Relaxed structures: IrWO5

One point defect at a time was put into IrWO5: O vacancy (next to 2 Ir and 1 W); W vacancy; Ir-on-W antisite. The perfect cell has 28 atoms. Its lattice was held, and the atoms relaxed.

A neutral O vacancy (next to 2 Ir and 1 W) in IrWO5 (Amm2), 28-atom cell, relaxed in PBE:
27
Lattice="2.0239 -3.7897 6.2094 -1.9227 3.7897 6.2415 -7.8932 0 0.0642" pbc="T T T"
O -0.981 0 0.755
Ir -3.181 -0.005 1.225
Ir -6.666 0.005 1.253
O -3.102 -0.052 3.195
O -6.713 0.052 3.224
O 1.019 -1.884 4.964
W -6.865 -0.013 5.014
W -2.921 0.013 4.982
O -2.911 1.884 4.996
O -2.912 -1.908 5.152
O -6.871 1.908 5.184
O -0.944 0 5.313
O -4.889 0 5.439
O -2.903 0.17 7.049
O -6.849 -0.17 7.081
O -4.667 -1.898 7.484
O -1.13 -1.903 7.453
Ir -4.873 0 7.489
Ir -0.926 0 7.472
O -8.616 1.903 7.514
O -5.079 1.898 7.488
O -0.91 0 9.42
O -4.857 0 9.463
W -4.842 0 11.236
W -0.895 0 11.267
O -6.782 0.003 11.642
O -2.896 -0.003 11.611

A neutral W vacancy in IrWO5 (Amm2), 28-atom cell, relaxed in PBE:
27
Lattice="2.0239 -3.7897 6.2094 -1.9227 3.7897 6.2415 -7.8932 0 0.0642" pbc="T T T"
O -0.945 -0.035 0.831
O -4.961 0.035 0.864
Ir -2.95 0 1.203
Ir -6.896 0 1.376
O -6.882 0 3.131
O -2.935 0 3.126
W -2.92 0 4.95
O -2.885 -1.883 5.059
O 1.001 -1.932 5.052
O -6.838 1.932 5.116
O -2.953 1.883 5.06
O -1.059 0.029 5.449
O -4.772 -0.029 5.479
O -2.903 0 7.065
O -4.883 -1.894 7.45
O -0.91 -1.9 7.397
Ir -4.923 0.006 7.392
Ir -0.877 -0.006 7.359
O -4.89 1.9 7.429
O -8.81 1.894 7.482
O -6.844 0 7.699
O -4.852 0.017 9.384
O -0.916 -0.017 9.352
W -0.868 0.139 11.125
W -4.871 -0.139 11.157
O -6.813 0 11.577
O -2.866 0 11.62

A neutral Ir-on-W antisite in IrWO5 (Amm2), 28-atom cell, relaxed in PBE:
28
Lattice="2.0239 -3.7897 6.2094 -1.9227 3.7897 6.2415 -7.8932 0 0.0642" pbc="T T T"
O -0.971 -0.006 0.817
O -4.927 0.004 0.885
Ir -2.943 -0.001 1.233
Ir -6.893 -0.002 1.395
O -7.391 0.005 3.219
O -2.919 -0.008 3.179
O 1.045 -1.929 5.003
W -2.919 0 4.966
O -2.929 1.899 5.046
O -2.913 -1.902 5.061
Ir -6.873 -0.002 5.061
O -6.852 1.929 5.079
O -4.841 -0.014 5.417
O -1.006 0.012 5.412
O -6.823 -0.015 7.078
O -2.887 0.013 7.061
O -0.916 -1.903 7.444
Ir -0.916 -0.006 7.445
O -4.825 -1.906 7.505
Ir -4.853 0.004 7.471
O -8.771 1.903 7.543
O -4.864 1.9 7.467
O -4.851 0.024 9.438
O -0.872 -0.025 9.402
W -4.85 -0.047 11.229
W -0.852 0.046 11.195
O -6.794 -0.008 11.612
O -2.856 0.007 11.623
